Tetragonal YAuBi2 from first principles

The starting structure is a calculated one from the Alexandria database (agm002323524).

How was it computed?
The geometry is from PBEsol (our DFT code, 420 eV cutoff) under symmetry constraints. Single-point runs followed with the hybrid HSE06 (our DFT code) and the hybrid HSEsol (our DFT code). Values from the machine-learned potential PET-OMat-S follow a separate relaxation.

Computing times, on virtual CPUs of a shared AMD EPYC server
Method | k-points | One run
PBEsol (our DFT code) | 8×8×4 | 42 s on 1 CPU
r2SCAN (VASP) | 8×8×4 | not given
mTASK (VASP) | 8×8×4 | not given
HSE06 (our DFT code) | 8×8×4 | 2.4 min on 8 CPUs
HSEsol (our DFT code) | 8×8×4 | 2.2 min on 8 CPUs
PET-OMat-S | n/a | under 1 s on 1 CPU
One run is the wall time to compute the 8-atom cell from scratch, at fixed geometry with those k-points, plus any analysis of its bands, orbitals and charges, which differs between methods.

PBEsol: This metal's shear constants change too much with the k-mesh or smearing to give. HSE06 tends to make a metal's bands too wide and its moments too large, so a GGA is often nearer to measurement. HSEsol tends to make a metal's bands too wide and its moments too large, so a GGA is often nearer to measurement. HSEsol is HSE06's screened hybrid on PBEsol in place of PBE. The density of states is a broadened average over interpolated bands, and can be 20% or more from the value at the Fermi level itself.

What does the calculation predict?
Formation energy (eV/atom): PBEsol gives −0.572, PET-OMat-S gives −0.511
Volume per atom (Å³): PBEsol gives 25.22, PET-OMat-S gives 26.65
Bulk modulus (GPa): PBEsol gives 71, PET-OMat-S gives 61
Density of states at E_F (states/eV per atom): PBEsol gives 0.41, HSE06 gives 0.33, HSEsol gives 0.33
Highest phonon at Γ (cm⁻¹): PBEsol gives 136, PET-OMat-S gives 121

It has no band gap in PBEsol, and the states at the Fermi level are mainly Bi p and Y d. It has none in HSE06 or HSEsol either.

What is known of its stability?
At 0 K, PBEsol finds no imaginary vibration at the zone centre.

Where are the atoms?
The crystal is tetragonal (P4/nmm). Its primitive cell in extended XYZ format, in Å:
8
Lattice="4.622 0 0 0 4.622 0 0 0 9.4458" pbc="T T T"
Y 2.311 0 2.147
Y 0 2.311 7.298
Au 0 0 0
Au 2.311 2.311 0
Bi 0 0 4.723
Bi 2.311 2.311 4.723
Bi 2.311 0 7.569
Bi 0 2.311 1.877